Relaxed structures: NBrCl

In NBrCl, a fraction x of the Br atoms was replaced by I. Every composition used one cell of 12 atoms with 4 of these sites, and the atoms and the lattice relaxed.

NBrCl (P-1), relaxed in r2SCAN+D3(BJ) (our DFT code):
{"group": "P-1", "cell": {"a": 3.956, "b": 6.522, "c": 6.89, "alpha": 68.0, "beta": 81.96, "gamma": 89.12}, "sites": [["Br", "1c", 0, 0.5, 0], ["Br", "1h", 0.5, 0.5, 0.5], ["Cl", "2i", 0.2559, 0.2512, 0.8453], ["N", "2i", 0.1086, 0.0139, 0.4373]]}

NBrCl (P-1), relaxed in r2SCAN+D4 (our DFT code):
{"group": "P-1", "cell": {"a": 3.974, "b": 6.558, "c": 6.907, "alpha": 67.95, "beta": 81.83, "gamma": 89.13}, "sites": [["Br", "1c", 0, 0.5, 0], ["Br", "1h", 0.5, 0.5, 0.5], ["Cl", "2i", 0.2555, 0.2529, 0.8452], ["N", "2i", 0.1078, 0.0132, 0.4373]]}

NBrCl (P-1), relaxed in vdW-DF-cx (SIESTA):
{"group": "P-1", "cell": {"a": 3.737, "b": 6.234, "c": 6.738, "alpha": 111.85, "beta": 95.33, "gamma": 90.13}, "sites": [["Br", "1b", 0, 0, 0.5], ["Br", "1d", 0.5, 0, 0], ["Cl", "2i", 0.2415, 0.2698, 0.8505], ["N", "2i", 0.3844, 0.4804, 0.4342]]}

N4IBr3Cl4 (P-1), relaxed in rVV10 (our DFT code):
{"group": "P-1", "cell": {"a": 7.404, "b": 7.631, "c": 7.671, "alpha": 63.27, "beta": 66.61, "gamma": 61.75}, "sites": [["Br", "1e", 0.5, 0.5, 0], ["Br", "1f", 0.5, 0, 0.5], ["Br", "1g", 0, 0.5, 0.5], ["Cl", "2i", 0.3513, 0.3322, 0.5664], ["Cl", "2i", 0.3695, 0.8227, 0.0787], ["I", "1a", 0, 0, 0], ["N", "2i", 0.0607, 0.9239, 0.5293], ["N", "2i", 0.0617, 0.4246, 0.0289]]}

N4IBr3Cl4 (P-1), relaxed in HSE06+D3(BJ) (our DFT code):
{"group": "P-1", "cell": {"a": 7.551, "b": 7.554, "c": 7.885, "alpha": 113.62, "beta": 94.36, "gamma": 118.02}, "sites": [["Br", "1c", 0, 0.5, 0], ["Br", "1e", 0.5, 0.5, 0], ["Br", "1f", 0.5, 0, 0.5], ["Cl", "2i", 0.1844, 0.8189, 0.5725], ["Cl", "2i", 0.3247, 0.6695, 0.9368], ["I", "1b", 0, 0, 0.5], ["N", "2i", 0.0777, 0.017, 0.0281], ["N", "2i", 0.4241, 0.4869, 0.4722]]}

N2IBrCl2 (P-1), relaxed in r2SCAN+D4 (our DFT code):
{"group": "P-1", "cell": {"a": 7.755, "b": 7.777, "c": 7.818, "alpha": 94.17, "beta": 112.01, "gamma": 119.67}, "sites": [["Br", "1b", 0, 0, 0.5], ["Br", "1d", 0.5, 0, 0], ["Cl", "2i", 0.1776, 0.8451, 0.4279], ["Cl", "2i", 0.3355, 0.6876, 0.0862], ["I", "1e", 0.5, 0.5, 0], ["I", "1g", 0, 0.5, 0.5], ["N", "2i", 0.0126, 0.0735, 0.0298], ["N", "2i", 0.4799, 0.4223, 0.4724]]}

N4I3BrCl4 (P-1), relaxed in rVV10 (our DFT code):
{"group": "P-1", "cell": {"a": 7.613, "b": 7.73, "c": 7.732, "alpha": 64.47, "beta": 63.01, "gamma": 67.46}, "sites": [["Br", "1c", 0, 0.5, 0], ["Cl", "2i", 0.1444, 0.4183, 0.681], ["Cl", "2i", 0.146, 0.9181, 0.1595], ["I", "1b", 0, 0, 0.5], ["I", "1d", 0.5, 0, 0], ["I", "1h", 0.5, 0.5, 0.5], ["N", "2i", 0.4422, 0.9709, 0.5735], ["N", "2i", 0.4426, 0.4678, 0.0719]]}

N4I3BrCl4 (P-1), relaxed in HSE06+D3(BJ) (our DFT code):
{"group": "P-1", "cell": {"a": 7.7, "b": 7.83, "c": 7.937, "alpha": 93.56, "beta": 113.25, "gamma": 119.01}, "sites": [["Br", "1d", 0.5, 0, 0], ["Cl", "2i", 0.1861, 0.8341, 0.4258], ["Cl", "2i", 0.3362, 0.6895, 0.0762], ["I", "1b", 0, 0, 0.5], ["I", "1e", 0.5, 0.5, 0], ["I", "1g", 0, 0.5, 0.5], ["N", "2i", 0.0142, 0.0732, 0.029], ["N", "2i", 0.483, 0.4255, 0.4708]]}

NICl (P-1), relaxed in r2SCAN+D3(BJ) (our DFT code):
{"group": "P-1", "cell": {"a": 4.217, "b": 6.646, "c": 7.32, "alpha": 111.36, "beta": 96.05, "gamma": 90.36}, "sites": [["Cl", "2i", 0.2529, 0.258, 0.8407], ["I", "1b", 0, 0, 0.5], ["I", "1d", 0.5, 0, 0], ["N", "2i", 0.3969, 0.4869, 0.4443]]}

NICl (P-1), relaxed in rVV10 (our DFT code):
{"group": "P-1", "cell": {"a": 4.155, "b": 6.469, "c": 7.351, "alpha": 112.34, "beta": 94.22, "gamma": 90.29}, "sites": [["Cl", "2i", 0.2497, 0.2724, 0.8457], ["I", "1b", 0, 0, 0.5], ["I", "1d", 0.5, 0, 0], ["N", "2i", 0.3957, 0.4847, 0.4447]]}

NICl (P-1), relaxed in r2SCAN+D4 (our DFT code):
{"group": "P-1", "cell": {"a": 4.239, "b": 6.699, "c": 7.341, "alpha": 111.36, "beta": 96.17, "gamma": 90.46}, "sites": [["Cl", "2i", 0.2545, 0.2551, 0.8401], ["I", "1b", 0, 0, 0.5], ["I", "1d", 0.5, 0, 0], ["N", "2i", 0.3972, 0.4871, 0.4445]]}

NICl (P-1), relaxed in HSE06+D3(BJ) (our DFT code):
{"group": "P-1", "cell": {"a": 4.184, "b": 6.651, "c": 7.252, "alpha": 68.06, "beta": 83.77, "gamma": 89.82}, "sites": [["Cl", "2i", 0.2517, 0.2434, 0.8437], ["I", "1c", 0, 0.5, 0], ["I", "1h", 0.5, 0.5, 0.5], ["N", "2i", 0.1039, 0.0127, 0.4442]]}

NICl (P-1), relaxed in vdW-DF-cx (SIESTA):
{"group": "P-1", "cell": {"a": 3.957, "b": 6.357, "c": 7.09, "alpha": 111.26, "beta": 93.12, "gamma": 90.4}, "sites": [["Cl", "2i", 0.246, 0.2851, 0.8474], ["I", "1b", 0, 0, 0.5], ["I", "1d", 0.5, 0, 0], ["N", "2i", 0.3875, 0.4837, 0.4428]]}
